Relaxed structures: WMoRu6

One point defect at a time was put into WMoRu6: Mo-on-Ru antisite (next to 3 Mo, 8 Ru and 1 W); Mo-on-W antisite. The perfect cell has 48 atoms. Its lattice was held, and the atoms relaxed.

WMoRu6 (P-3m1), relaxed in PBEsol:
{"group": "P-3m1", "cell": {"a": 5.438, "c": 8.636}, "sites": [["Mo", "2d", "1/3", "2/3", 0.8757], ["Ru", "6i", 0.1662, 0.3324, 0.1248], ["Ru", "6i", 0.1665, 0.3331, 0.6252], ["W", "2d", "1/3", "2/3", 0.3743]]}

WMoRu6 (P-3m1), relaxed in r2SCAN+SOC:
{"group": "P-3m1", "cell": {"a": 5.465, "c": 8.667}, "sites": [["Mo", "2d", "1/3", "2/3", 0.876], ["Ru", "6i", 0.1664, 0.3327, 0.125], ["Ru", "6i", 0.1668, 0.3337, 0.625], ["W", "2d", "1/3", "2/3", 0.374]]}

A neutral Mo-on-Ru antisite (next to 3 Mo, 8 Ru and 1 W) in WMoRu6 (P-3m1), 48-atom cell, relaxed in r2SCAN:
48
Lattice="0 0 -8.6674 8.1962 4.7321 0 8.1962 -4.7321 0" pbc="T T T"
Ru 6.83 -3.921 -7.598
Ru 9.562 -3.921 -7.598
Mo 2.732 -1.576 -7.582
Ru 5.466 -1.579 -7.594
Ru 10.926 -1.579 -7.594
Mo 13.66 -1.576 -7.582
Ru 4.107 0.785 -7.575
Ru 6.827 0.792 -7.597
Ru 9.565 0.792 -7.597
Ru 12.285 0.785 -7.575
Ru 8.196 3.167 -7.584
Mo 8.196 -1.538 -7.491
Ru 8.196 -3.154 -5.419
Ru 1.364 -0.785 -5.417
Ru 4.094 -0.789 -5.418
Ru 6.815 -0.781 -5.419
Ru 9.577 -0.781 -5.419
Ru 12.298 -0.789 -5.418
Ru 15.028 -0.785 -5.417
W 2.745 1.578 -5.42
Ru 5.469 1.584 -5.418
W 8.196 1.584 -5.425
Ru 10.923 1.584 -5.418
W 13.648 1.578 -5.42
W 2.733 -1.573 -3.253
W 13.66 -1.573 -3.253
W 8.196 -1.534 -3.344
Ru 4.104 0.788 -3.258
Ru 12.288 0.788 -3.258
Ru 8.196 3.163 -3.251
Ru 6.828 -3.917 -3.237
Ru 9.565 -3.917 -3.237
Ru 5.464 -1.581 -3.243
Ru 10.929 -1.581 -3.243
Ru 6.83 0.795 -3.238
Ru 9.562 0.795 -3.238
Mo 8.196 -3.216 -1.076
Ru 4.096 -0.794 -1.083
Ru 6.827 -0.837 -1.085
Ru 9.566 -0.837 -1.085
Ru 12.296 -0.794 -1.083
Mo 2.799 1.59 -1.076
Ru 5.458 1.56 -1.084
Mo 8.196 1.569 -1.075
Ru 10.934 1.56 -1.084
Mo 13.593 1.59 -1.076
Ru 6.829 3.905 -1.083
Ru 9.564 3.905 -1.083

A neutral Mo-on-Ru antisite (next to 3 Mo, 8 Ru and 1 W) in WMoRu6 (P-3m1), 48-atom cell, relaxed in PBEsol:
48
Lattice="0 0 -8.6365 8.1569 4.7094 0 8.1569 -4.7094 0" pbc="T T T"
Ru 6.797 -3.91 -7.566
Ru 9.517 -3.91 -7.566
Mo 2.72 -1.569 -7.557
Ru 5.441 -1.569 -7.565
Ru 10.873 -1.569 -7.565
Mo 13.594 -1.569 -7.557
Ru 4.088 0.781 -7.551
Ru 6.793 0.788 -7.567
Ru 9.521 0.788 -7.567
Ru 12.226 0.781 -7.551
Ru 8.157 3.152 -7.559
Mo 8.157 -1.538 -7.487
Ru 8.157 -3.139 -5.401
Ru 4.077 -0.784 -5.4
Ru 6.783 -0.777 -5.4
Ru 9.531 -0.777 -5.4
Ru 12.237 -0.784 -5.4
W 2.728 1.57 -5.4
Ru 5.44 1.573 -5.399
W 8.157 1.574 -5.404
Ru 10.874 1.573 -5.399
W 13.585 1.57 -5.4
Ru 6.802 3.926 -5.399
Ru 9.512 3.926 -5.399
W 8.157 -1.535 -3.312
Ru 6.796 -3.906 -3.23
Ru 9.518 -3.906 -3.23
W 2.72 -1.567 -3.239
Ru 5.439 -1.571 -3.233
Ru 10.874 -1.571 -3.233
W 13.594 -1.567 -3.239
Ru 4.085 0.783 -3.244
Ru 6.795 0.791 -3.229
Ru 9.519 0.791 -3.229
Ru 12.229 0.783 -3.244
Ru 8.157 3.15 -3.237
Mo 8.157 -3.183 -1.069
Ru 4.08 -0.788 -1.077
Ru 6.79 -0.816 -1.079
Ru 9.524 -0.816 -1.079
Ru 12.234 -0.788 -1.077
Mo 2.769 1.579 -1.074
Ru 5.431 1.554 -1.079
Mo 8.157 1.561 -1.073
Ru 10.883 1.554 -1.079
Mo 13.545 1.579 -1.074
Ru 6.798 3.892 -1.078
Ru 9.516 3.892 -1.078

A neutral Mo-on-Ru antisite (next to 3 Mo, 8 Ru and 1 W) in WMoRu6 (P-3m1), 48-atom cell, relaxed in r2SCAN+SOC:
48
Lattice="0 0 -8.6675 8.1968 4.7324 0 8.1968 -4.7324 0" pbc="T T T"
Ru 6.83 -3.921 -7.598
Ru 9.563 -3.921 -7.598
Mo 2.732 -1.576 -7.583
Ru 5.466 -1.579 -7.594
Ru 10.927 -1.579 -7.594
Mo 13.661 -1.576 -7.583
Ru 4.108 0.785 -7.575
Ru 6.827 0.792 -7.597
Ru 9.566 0.792 -7.597
Ru 12.286 0.785 -7.575
Ru 8.197 3.167 -7.584
Mo 8.197 -1.538 -7.491
Ru 8.197 -3.154 -5.419
Ru 1.364 -0.786 -5.417
Ru 4.095 -0.789 -5.418
Ru 6.816 -0.781 -5.419
Ru 9.578 -0.781 -5.419
Ru 12.299 -0.789 -5.418
Ru 15.029 -0.786 -5.417
W 2.744 1.578 -5.421
Ru 5.47 1.585 -5.417
W 8.197 1.584 -5.425
Ru 10.924 1.585 -5.417
W 13.649 1.578 -5.421
W 2.733 -1.573 -3.253
W 13.661 -1.573 -3.253
W 8.197 -1.534 -3.343
Ru 4.104 0.788 -3.258
Ru 12.29 0.788 -3.258
Ru 8.197 3.163 -3.251
Ru 6.828 -3.917 -3.237
Ru 9.566 -3.917 -3.237
Ru 5.464 -1.581 -3.243
Ru 10.93 -1.581 -3.243
Ru 6.831 0.795 -3.238
Ru 9.563 0.795 -3.238
Mo 8.197 -3.217 -1.077
Ru 4.097 -0.794 -1.083
Ru 6.828 -0.837 -1.085
Ru 9.566 -0.837 -1.085
Ru 12.297 -0.794 -1.083
Mo 2.8 1.59 -1.075
Ru 5.458 1.56 -1.084
Mo 8.197 1.569 -1.074
Ru 10.935 1.56 -1.084
Mo 13.594 1.59 -1.075
Ru 6.829 3.905 -1.083
Ru 9.565 3.905 -1.083

A neutral Mo-on-W antisite in WMoRu6 (P-3m1), 48-atom cell, relaxed in r2SCAN:
{"group": "P31m", "cell": {"a": 9.464, "c": 8.667}, "sites": [["Mo", "1a", 0, 0, 0.1241], ["Mo", "1a", 0, 0, 0.6259], ["Mo", "2b", "1/3", "2/3", 0.1241], ["Mo", "3c", 0, 0.6668, 0.8756], ["Ru", "3c", 0, 0.1663, 0.3752], ["Ru", "3c", 0, 0.1668, 0.8748], ["Ru", "3c", 0, 0.4997, 0.125], ["Ru", "3c", 0, 0.5001, 0.625], ["Ru", "6d", 0.1663, 0.3332, 0.125], ["Ru", "6d", 0.1663, 0.4997, 0.8751], ["Ru", "6d", 0.1666, 0.3334, 0.625], ["Ru", "6d", 0.1668, 0.5001, 0.3749], ["W", "2b", "1/3", "2/3", 0.6259], ["W", "3c", 0, 0.6668, 0.3744]]}

A neutral Mo-on-W antisite in WMoRu6 (P-3m1), 48-atom cell, relaxed in PBEsol:
{"group": "P31m", "cell": {"a": 9.419, "c": 8.636}, "sites": [["Mo", "1a", 0, 0, 0.1243], ["Mo", "1a", 0, 0, 0.6257], ["Mo", "2b", "1/3", "2/3", 0.1244], ["Mo", "3c", 0, 0.6668, 0.8754], ["Ru", "3c", 0, 0.1665, 0.3751], ["Ru", "3c", 0, 0.1669, 0.8749], ["Ru", "3c", 0, 0.4995, 0.1248], ["Ru", "3c", 0, 0.4999, 0.6252], ["Ru", "6d", 0.1661, 0.3332, 0.1248], ["Ru", "6d", 0.1662, 0.4995, 0.8752], ["Ru", "6d", 0.1664, 0.3333, 0.6252], ["Ru", "6d", 0.1665, 0.4999, 0.3748], ["W", "2b", "1/3", "2/3", 0.6256], ["W", "3c", 0, 0.6668, 0.3746]]}

A neutral Mo-on-W antisite in WMoRu6 (P-3m1), 48-atom cell, relaxed in r2SCAN+SOC:
{"group": "P31m", "cell": {"a": 9.465, "c": 8.667}, "sites": [["Mo", "1a", 0, 0, 0.1241], ["Mo", "1a", 0, 0, 0.626], ["Mo", "2b", "1/3", "2/3", 0.124], ["Mo", "3c", 0, 0.6668, 0.8756], ["Ru", "3c", 0, 0.1663, 0.3752], ["Ru", "3c", 0, 0.1668, 0.8748], ["Ru", "3c", 0, 0.4997, 0.125], ["Ru", "3c", 0, 0.5001, 0.625], ["Ru", "6d", 0.1663, 0.3332, 0.125], ["Ru", "6d", 0.1663, 0.4997, 0.8751], ["Ru", "6d", 0.1667, 0.3334, 0.625], ["Ru", "6d", 0.1668, 0.5002, 0.3749], ["W", "2b", "1/3", "2/3", 0.626], ["W", "3c", 0, 0.6668, 0.3744]]}
